Relaxed structures: Ti3MoNi2

Films of Ti3MoNi2 with (110) faces were cut to different thicknesses. Each has the bulk's composition, and bare surfaces. The in-plane lattice was held at the bulk's, and all atoms relaxed.

Ti3MoNi2 (P4/mmm), relaxed in PBEsol:
{"group": "P4/mmm", "cell": {"a": 3.088, "c": 8.721}, "sites": [["Mo", "1d", 0.5, 0.5, 0.5], ["Ni", "2h", 0.5, 0.5, 0.1541], ["Ti", "1a", 0, 0, 0], ["Ti", "2g", 0, 0, 0.3298]]}

The (110) surface of Ti3MoNi2 (P4/mmm), 4.4 Å film, relaxed in r2SCAN:
12
Lattice="8.7995 0 0 0 4.3959 0 0 0 15.1837" pbc="T T F"
Ti 0 2.198 6.482
Mo 4.4 0 6.56
Ti 2.944 2.198 6.557
Ti 5.855 2.198 6.557
Ni 1.348 0 6.787
Ni 7.452 0 6.787
Ni 1.348 2.198 8.396
Ni 7.452 2.198 8.396
Ti 2.944 0 8.626
Ti 5.855 0 8.626
Mo 4.4 2.198 8.624
Ti 0 0 8.701

The (110) surface of Ti3MoNi2 (P4/mmm), 4.4 Å film, relaxed in PBEsol:
12
Lattice="8.7208 0 0 0 4.3674 0 0 0 15.1837" pbc="T T F"
Ti 0 2.184 6.474
Mo 4.36 0 6.578
Ti 2.914 2.184 6.556
Ti 5.806 2.184 6.556
Ni 1.334 0 6.786
Ni 7.387 0 6.786
Ni 1.334 2.184 8.398
Ni 7.387 2.184 8.398
Ti 2.914 0 8.628
Ti 5.806 0 8.628
Mo 4.36 2.184 8.606
Ti 0 0 8.709

The (110) surface of Ti3MoNi2 (P4/mmm), 6.6 Å film, relaxed in r2SCAN:
18
Lattice="8.7995 0 0 0 4.3959 0 0 0 17.3674" pbc="T T F"
Mo 4.4 0 6.481
Ti 0 2.198 6.548
Ti 2.931 2.198 6.507
Ti 5.869 2.198 6.507
Ni 1.38 0 6.724
Ni 7.419 0 6.724
Ti 0 0 8.684
Ti 2.921 0 8.684
Ti 5.878 0 8.684
Ni 1.349 2.198 8.684
Mo 4.4 2.198 8.684
Ni 7.451 2.198 8.684
Ni 1.38 0 10.643
Ni 7.419 0 10.643
Ti 0 2.198 10.82
Mo 4.4 0 10.887
Ti 2.931 2.198 10.861
Ti 5.869 2.198 10.861

The (110) surface of Ti3MoNi2 (P4/mmm), 6.6 Å film, relaxed in PBEsol:
18
Lattice="8.7208 0 0 0 4.3674 0 0 0 17.3674" pbc="T T F"
Mo 4.36 0 6.514
Ti 2.907 2.184 6.512
Ti 5.813 2.184 6.512
Ti 0 2.184 6.552
Ni 1.371 0 6.726
Ni 7.35 0 6.726
Ti 0 0 8.684
Ti 2.893 0 8.684
Ti 5.828 0 8.684
Ni 1.336 2.184 8.684
Mo 4.36 2.184 8.684
Ni 7.385 2.184 8.684
Ni 1.371 0 10.641
Ni 7.35 0 10.641
Ti 0 2.184 10.815
Mo 4.36 0 10.853
Ti 2.907 2.184 10.856
Ti 5.813 2.184 10.856

The (110) surface of Ti3MoNi2 (P4/mmm), 8.7 Å film, relaxed in r2SCAN:
24
Lattice="8.7995 0 0 0 4.3959 0 0 0 19.5512" pbc="T T F"
Mo 4.4 0 6.466
Ti 0 2.198 6.499
Ti 2.935 2.198 6.503
Ti 5.865 2.198 6.503
Ni 1.366 0 6.745
Ni 7.434 0 6.745
Ni 1.35 2.198 8.53
Ni 7.45 2.198 8.53
Mo 4.4 2.198 8.649
Ti 0 0 8.728
Ti 2.909 0 8.656
Ti 5.891 0 8.656
Ti 0 2.198 10.823
Mo 4.4 0 10.903
Ti 2.909 2.198 10.895
Ti 5.891 2.198 10.895
Ni 1.35 0 11.021
Ni 7.45 0 11.021
Ni 1.366 2.198 12.806
Ni 7.434 2.198 12.806
Ti 2.935 0 13.048
Ti 5.865 0 13.048
Ti 0 0 13.052
Mo 4.4 2.198 13.085

The (110) surface of Ti3MoNi2 (P4/mmm), 8.7 Å film, relaxed in PBEsol:
24
Lattice="8.7208 0 0 0 4.3674 0 0 0 19.5512" pbc="T T F"
Mo 4.36 0 6.511
Ti 0 2.184 6.505
Ti 2.911 2.184 6.52
Ti 5.81 2.184 6.52
Ni 1.353 0 6.753
Ni 7.368 0 6.753
Ni 1.342 2.184 8.542
Ni 7.379 2.184 8.542
Ti 0 0 8.735
Ti 2.881 0 8.672
Ti 5.84 0 8.672
Mo 4.36 2.184 8.659
Ti 0 2.184 10.816
Mo 4.36 0 10.892
Ti 2.881 2.184 10.879
Ti 5.84 2.184 10.879
Ni 1.342 0 11.009
Ni 7.379 0 11.009
Ni 1.353 2.184 12.799
Ni 7.368 2.184 12.799
Ti 0 0 13.046
Ti 2.911 0 13.031
Ti 5.81 0 13.031
Mo 4.36 2.184 13.04
